Relaxed structures from a DFT study of Ti on In's site in ZnInGaO4 (R3m); ordered model

They can include metastable forms, forms that only their symmetry keeps from distorting, and reference structures, such as a clean host or a free molecule. Many lattices were held, and may come from another functional.

A supercell with the defect (9 Ga, 8 In, 36 O, 1 Ti and 9 Zn atoms, charge +1), relaxed in r2SCAN:
63
Lattice="-4.9757 -8.6182 0 -9.9514 0 0 3.3171 -3.8303 -8.603" pbc="T T T"
Zn -1.677 -6.712 -8.59
Zn -6.633 -3.829 -8.595
O -1.67 -10.504 -8.07
O -0.001 -7.66 -8.052
O -4.956 -4.811 -8.07
O -1.66 -4.787 -8.053
O 1.639 -4.797 -8.058
O -8.293 -10.532 -8.046
O -4.966 -10.524 -8.037
O -6.622 -7.654 -8.037
O -3.331 -7.667 -8.011
O -6.632 -3.83 -6.206
Ga -11.612 -10.552 -6.082
Ga -8.3 -10.538 -6.068
Ga -4.969 -10.536 -6.061
O -9.966 -9.586 -6.052
Ga -9.956 -7.66 -6.08
Ga -6.633 -7.654 -6.061
Ga -3.318 -7.661 -6.056
O -1.66 -6.704 -6.098
Ga -8.278 -4.78 -6.082
Ga -4.992 -4.781 -6.082
Ga -1.66 -4.792 -6.08
O -3.332 -3.839 -6.052
O -6.637 -9.578 -6.048
O -3.304 -9.588 -6.028
O -8.293 -6.695 -6.048
O -4.98 -6.687 -6.027
O 0.007 -3.836 -6.048
O -9.959 -7.658 -4.121
O -3.312 -7.658 -4.109
O -6.635 -7.642 -4.08
O -1.66 -4.797 -4.121
O -8.148 -4.703 -4.097
O -5.126 -4.694 -4.089
O -6.629 -2.093 -4.089
O -3.335 -1.926 -4.084
O 0.015 -1.925 -4.08
In -13.256 -9.586 -3.064
In -9.962 -9.583 -3.07
In -8.295 -6.685 -3.076
In -4.978 -6.687 -3.064
In -9.937 -3.841 -3.077
In -3.328 -3.836 -3.07
In -6.633 -9.575 -3.009
In -11.608 -6.702 -3.046
Ti -6.626 -3.825 -2.973
O -11.605 -8.646 -2.01
O -8.307 -8.604 -1.99
O -4.959 -8.609 -1.979
O -9.925 -5.73 -2.001
O -3.338 -5.728 -2.01
O -6.64 -5.547 -2.015
O -8.125 -2.978 -2.016
O -5.14 -2.969 -2.003
O -1.654 -2.892 -1.99
Zn -11.609 -8.62 -0.022
Zn -8.294 -8.612 -0.014
Zn -9.945 -5.74 -0.009
Zn -6.638 -5.726 -0.012
Zn -3.32 -5.741 -0.023
Zn -8.279 -2.883 -0.013
Zn -1.655 -2.874 -0.014

A supercell with the defect (25 Ga, 24 In, 100 O, 1 Ti and 25 Zn atoms, charge +1), relaxed in r2SCAN:
175
Lattice="-8.2929 -4.7879 8.603 0 9.5758 8.603 -8.2929 4.7879 -8.603" pbc="T T T"
O -8.293 4.788 -6.195
Ga -9.933 3.841 -6.085
Ga -6.653 3.841 -6.085
Ga -8.293 6.681 -6.085
O -9.798 3.919 -4.092
O -6.787 3.919 -4.092
O -8.293 6.526 -4.092
In -13.27 1.914 -3.061
In -9.949 1.937 -3.074
In -6.636 1.937 -3.074
In -3.316 1.914 -3.061
In -11.59 4.779 -3.074
In -4.995 4.779 -3.074
In -9.934 7.648 -3.074
In -6.652 7.648 -3.074
In -8.293 10.535 -3.061
Ti -8.293 4.788 -2.963
O -11.579 2.891 -2.007
O -5.006 2.891 -2.007
O -8.293 3.074 -2.008
O -9.777 5.645 -2.008
O -6.809 5.644 -2.008
O -8.293 8.582 -2.007
Zn -9.953 0.006 -0.007
Zn -6.633 0.006 -0.007
Zn -11.612 2.872 -0.018
Zn -8.293 2.89 0.007
Zn -4.973 2.872 -0.018
Zn -13.264 5.742 -0.006
Zn -9.936 5.737 0.007
Zn -6.649 5.737 0.006
Zn -3.321 5.742 -0.006
Zn -11.604 8.617 -0.007
Zn -8.293 8.621 -0.018
Zn -4.981 8.617 -0.007
O -9.946 1.931 0.548
O -6.64 1.931 0.549
O -11.594 4.785 0.548
O -4.992 4.785 0.548
O -9.941 7.648 0.548
O -6.645 7.648 0.548
O -13.272 1.913 0.56
O -3.314 1.914 0.56
O -8.293 4.788 0.587
O -8.293 10.537 0.56
Ga -11.614 -0.957 2.523
Ga -8.293 -0.953 2.527
Ga -4.971 -0.957 2.523
O -9.957 0.005 2.509
O -6.629 0.005 2.509
Ga -13.281 1.908 2.529
Ga -9.955 1.917 2.535
Ga -6.63 1.917 2.535
Ga -3.304 1.908 2.529
O -11.625 2.864 2.523
O -8.293 2.869 2.525
O -4.961 2.864 2.523
Ga -14.929 4.784 2.523
Ga -11.61 4.784 2.535
Ga -4.975 4.784 2.535
Ga -1.657 4.784 2.523
O -13.267 5.738 2.509
O -9.955 5.748 2.525
O -6.631 5.748 2.525
O -3.319 5.738 2.509
Ga -13.265 7.659 2.527
Ga -9.948 7.663 2.535
Ga -6.638 7.663 2.535
Ga -3.321 7.659 2.527
O -11.603 8.62 2.509
O -8.293 8.635 2.523
O -4.983 8.62 2.509
Ga -11.607 10.537 2.523
Ga -8.293 10.548 2.529
Ga -4.978 10.537 2.523
O -13.289 -0.008 2.555
O -3.297 -0.008 2.555
O -14.944 2.859 2.555
O -1.642 2.859 2.555
Ga -8.293 4.788 2.554
O -9.948 11.513 2.555
O -6.637 11.513 2.555
O -11.622 -0.959 4.478
O -8.293 -0.952 4.48
O -4.963 -0.958 4.478
O -13.297 1.898 4.508
O -9.961 1.915 4.492
O -6.625 1.915 4.492
O -3.288 1.899 4.508
O -14.934 4.778 4.478
O -11.615 4.78 4.492
O -8.293 4.788 4.499
O -4.971 4.78 4.492
O -1.652 4.778 4.478
O -13.264 7.658 4.48
O -9.947 7.669 4.492
O -6.639 7.669 4.492
O -3.321 7.658 4.48
O -11.604 10.544 4.478
O -4.981 10.544 4.478
O -8.293 10.567 4.508
In -8.293 -2.873 5.547
In -14.927 8.618 5.547
In -1.658 8.618 5.547
In -9.957 0.001 5.557
In -6.628 0.001 5.557
In -11.615 2.87 5.574
In -8.293 2.87 5.568
In -4.971 2.87 5.574
In -13.271 5.74 5.557
In -9.954 5.747 5.568
In -6.632 5.747 5.568
In -3.315 5.74 5.557
In -11.606 8.623 5.557
In -8.293 8.624 5.574
In -4.979 8.623 5.557
O -9.96 -1.915 6.608
O -6.625 -1.915 6.608
O -11.646 0.944 6.619
O -4.94 0.944 6.619
O -8.293 0.95 6.623
O -13.298 3.806 6.619
O -9.956 3.827 6.627
O -6.629 3.827 6.627
O -3.287 3.806 6.619
O -14.932 6.696 6.608
O -11.616 6.707 6.623
O -8.293 6.709 6.627
O -4.969 6.707 6.623
O -1.654 6.696 6.608
O -13.264 9.584 6.608
O -9.945 9.614 6.619
O -6.641 9.614 6.619
O -3.321 9.584 6.608
Zn -9.95 -1.918 8.575
Zn -6.636 -1.918 8.575
Zn -8.293 0.951 8.598
Zn -9.953 3.829 8.601
Zn -6.632 3.829 8.601
Zn -14.929 6.706 8.575
Zn -11.615 6.706 8.598
Zn -8.293 6.705 8.601
Zn -4.97 6.706 8.598
Zn -1.657 6.706 8.576
Zn -13.272 9.576 8.575
Zn -3.314 9.576 8.575
O -8.293 -2.857 9.146
O -14.913 8.61 9.146
O -1.672 8.61 9.146
O -9.957 -0.013 9.16
O -6.628 -0.013 9.16
O -11.618 2.868 9.158
O -8.293 2.867 9.156
O -4.968 2.868 9.158
O -13.283 5.747 9.16
O -9.956 5.748 9.156
O -6.629 5.748 9.156
O -3.303 5.747 9.16
O -11.618 8.63 9.16
O -8.293 8.627 9.157
O -4.968 8.63 9.16
O -8.293 0.954 11.109
Ga -8.293 2.873 11.125
O -9.954 3.829 11.108
O -6.631 3.829 11.108
Ga -9.951 5.746 11.125
Ga -6.634 5.746 11.125
O -11.613 6.705 11.109
O -8.293 6.707 11.108
O -4.972 6.705 11.109
O -8.293 2.873 13.077
O -9.951 5.745 13.077
O -6.634 5.745 13.077
O -8.293 4.788 15.218
Zn -8.293 4.788 17.195

A supercell with the defect (9 Ga, 8 In, 36 O, 1 Ti and 9 Zn atoms, charge +1), relaxed in HSE06:
63
Lattice="-4.9688 -8.6062 0 -9.9376 0 0 3.3125 -3.825 -8.6122" pbc="T T T"
Zn -1.674 -6.703 -8.606
O -8.28 -10.517 -8.05
O -1.666 -10.492 -8.076
O 0 -7.65 -8.057
O -4.951 -4.802 -8.076
O -1.657 -4.78 -8.057
O 1.64 -4.789 -8.063
O -4.96 -10.51 -8.042
O -3.324 -7.655 -8.013
O -6.613 -7.645 -8.042
O -6.622 -3.824 -6.201
Ga -11.595 -10.539 -6.089
Ga -8.289 -10.523 -6.075
Ga -4.962 -10.522 -6.068
O -9.952 -9.573 -6.056
Ga -3.312 -7.65 -6.063
Ga -9.941 -7.65 -6.087
Ga -6.624 -7.643 -6.068
O -8.281 -6.685 -6.053
O -1.656 -6.695 -6.099
Ga -8.266 -4.772 -6.089
Ga -4.986 -4.773 -6.089
Ga -1.657 -4.786 -6.088
O -3.328 -3.833 -6.056
O 0.008 -3.831 -6.053
O -6.627 -9.564 -6.049
O -3.299 -9.577 -6.035
O -4.974 -6.676 -6.035
O -9.944 -7.647 -4.128
O -6.625 -7.629 -4.084
O -3.308 -7.648 -4.117
O -1.657 -4.789 -4.128
O -8.138 -4.698 -4.101
O -5.116 -4.69 -4.092
O -6.62 -2.087 -4.092
O -3.332 -1.924 -4.088
O 0.018 -1.923 -4.084
In -13.236 -9.572 -3.077
In -9.948 -9.568 -3.084
In -11.591 -6.692 -3.063
In -8.283 -6.676 -3.089
In -4.969 -6.677 -3.077
In -9.923 -3.836 -3.089
In -3.322 -3.832 -3.084
In -6.623 -9.561 -3.024
Ti -6.616 -3.82 -2.981
O -11.589 -8.632 -2.029
O -8.295 -8.593 -2.008
O -4.952 -8.596 -2
O -9.911 -5.723 -2.021
O -3.332 -5.721 -2.029
O -6.63 -5.532 -2.032
O -8.108 -2.976 -2.033
O -5.138 -2.968 -2.022
O -1.651 -2.887 -2.008
Zn -11.593 -8.608 -0.032
Zn -8.281 -8.6 -0.024
Zn -4.967 -8.604 -0.006
Zn -9.931 -5.732 -0.02
Zn -6.628 -5.717 -0.016
Zn -3.315 -5.734 -0.032
Zn -8.267 -2.88 -0.017
Zn -1.652 -2.87 -0.024

A supercell with the defect (9 Ga, 8 In, 36 O, 1 Ti and 9 Zn atoms, charge +1), relaxed in PBEsol:
63
Lattice="-4.9748 -8.6167 0 -9.9497 0 0 3.3166 -3.8296 -8.5971" pbc="T T T"
Zn -1.674 -6.71 -8.586
Zn -6.631 -3.827 -8.593
O -1.669 -10.501 -8.069
O 0.001 -7.659 -8.056
O -4.954 -4.81 -8.069
O -1.658 -4.784 -8.056
O 1.639 -4.797 -8.058
O -8.29 -10.529 -8.049
O -4.966 -10.523 -8.04
O -6.622 -7.654 -8.04
O -3.33 -7.665 -8.013
O -6.63 -3.829 -6.214
Ga -11.609 -10.551 -6.075
Ga -8.298 -10.536 -6.07
Ga -4.968 -10.535 -6.062
O -9.963 -9.584 -6.051
Ga -9.953 -7.659 -6.083
Ga -6.632 -7.653 -6.062
Ga -3.316 -7.66 -6.058
O -1.659 -6.703 -6.105
Ga -8.276 -4.779 -6.077
Ga -4.992 -4.78 -6.075
Ga -1.659 -4.791 -6.083
O -3.331 -3.837 -6.052
O -6.635 -9.576 -6.047
O -3.305 -9.587 -6.029
O -8.291 -6.695 -6.046
O -4.979 -6.687 -6.028
O 0.007 -3.835 -6.046
O -9.96 -7.656 -4.124
O -3.309 -7.656 -4.11
O -6.632 -7.641 -4.077
O -1.66 -4.799 -4.124
O -8.145 -4.702 -4.097
O -5.126 -4.692 -4.087
O -6.628 -2.094 -4.088
O -3.334 -1.925 -4.083
O 0.017 -1.924 -4.078
In -13.251 -9.584 -3.068
In -9.962 -9.58 -3.077
In -8.294 -6.681 -3.084
In -4.975 -6.684 -3.069
In -9.934 -3.843 -3.084
In -3.327 -3.838 -3.077
In -6.631 -9.573 -3.006
In -11.605 -6.701 -3.047
Ti -6.623 -3.824 -2.946
O -11.603 -8.645 -2.012
O -8.308 -8.601 -1.995
O -4.955 -8.605 -1.982
O -9.923 -5.729 -2.004
O -3.338 -5.727 -2.012
O -6.64 -5.539 -2.013
O -8.119 -2.982 -2.014
O -5.142 -2.971 -2.002
O -1.652 -2.894 -1.995
Zn -11.608 -8.619 -0.026
Zn -8.291 -8.611 -0.022
Zn -9.943 -5.739 -0.015
Zn -6.636 -5.727 -0.013
Zn -3.32 -5.741 -0.026
Zn -8.279 -2.881 -0.014
Zn -1.654 -2.872 -0.022
